Relaxed structures: B2NAs

In B2NAs, every As atom was replaced by P or Sb. Each began in the structure of B2NAs, and the atoms and the lattice relaxed within its symmetry.

B2NAs (P3m1), unstable to distortion according to a learned potential, relaxed in PBE (VASP):
{"group": "P3m1", "cell": {"a": 3.016, "c": 5.034}, "sites": [["As", "1c", "2/3", "1/3", 0.5004], ["B", "1b", "1/3", "2/3", 0.326], ["B", "1c", "2/3", "1/3", 0.9128], ["N", "1b", "1/3", "2/3", 0.0108]]}

B2NSb (P3m1), unstable to distortion according to a learned potential, relaxed in PBE (VASP):
{"group": "P3m1", "cell": {"a": 3.228, "c": 5.42}, "sites": [["B", "1b", "1/3", "2/3", 0.3002], ["B", "1c", "2/3", "1/3", 0.9288], ["N", "1b", "1/3", "2/3", 0.0155], ["Sb", "1c", "2/3", "1/3", 0.5055]]}

B2NSb (P3m1), held on the lattice of B2NAs, relaxed in PBE (VASP):
{"group": "P3m1", "cell": {"a": 3.016, "c": 5.034}, "sites": [["B", "1b", "1/3", "2/3", 0.2965], ["B", "1c", "2/3", "1/3", 0.9347], ["N", "1b", "1/3", "2/3", 0.0033], ["Sb", "1c", "2/3", "1/3", 0.5154]]}
